LuSc5Se4S4 (P-1)

LuSc5Se4S4 was derived from Sc3Se2S2 (C2/m) by replacing 16.7% of the Sc by Lu in an ordered pattern.

VASP relaxed the cell in r2SCAN, with PBE PAW potentials (S, Sc_sv, Se, Lu), a 500 eV cutoff, Gaussian smearing of 0.1 eV. A copy was also relaxed with PBEsol (VASP) and the machine-learned potential MACE-MPA-0.

Computing times, on virtual CPUs of a shared Intel Xeon server
Method | k-points | One run
r2SCAN (VASP) | 6×6×5 | 3.9 min on 16 CPUs
PBEsol (VASP) | 6×6×5 | 3 min on 12 CPUs
MACE-MPA-0 | n/a | under 1 s on 1 CPU
One run is the wall time to compute the 14-atom cell from scratch, at fixed geometry with those k-points, plus any analysis of its bands, orbitals and charges, which differs between methods.

The formation energy's elemental references include the S8 molecule. The density of states is a broadened average over interpolated bands, and can be 20% or more from the value at the Fermi level itself.

data_LuSc5Se4S4
_symmetry_space_group_name_H-M 'P-1'
_symmetry_Int_Tables_number 2
_cell_length_a 6.525
_cell_length_b 7.504
_cell_length_c 7.581
_cell_angle_alpha 60.34
_cell_angle_beta 74.09
_cell_angle_gamma 73.3
loop_
_atom_site_label
_atom_site_fract_x
_atom_site_fract_y
_atom_site_fract_z
S1 0.2594 0.1325 0.1108
S2 0.2578 0.6265 0.1126
Lu1 0 0 0
Sc1 0 0.5 0
Sc2 0.4932 0.2527 0.2494
Sc3 0.4904 0.7504 0.2522
Se1 0.2514 0.1274 0.6207
Se2 0.2465 0.6248 0.6262

Formation energy (eV/atom): r2SCAN gives −2.117, PBEsol gives −1.901, MACE-MPA-0 gives −1.861
Volume per atom (Å³): r2SCAN gives 21.79, PBEsol gives 20.83, MACE-MPA-0 gives 21.81
Bulk modulus (GPa): MACE-MPA-0 gives 55
Density of states within 0.4 eV of E_F (states/eV per atom): r2SCAN gives 0.31, PBEsol gives 0.29

It has no band gap in r2SCAN, and the states at the Fermi level are mainly Sc d.

At 0 K, MACE-MPA-0 finds no imaginary vibration in a supercell of 28 atoms.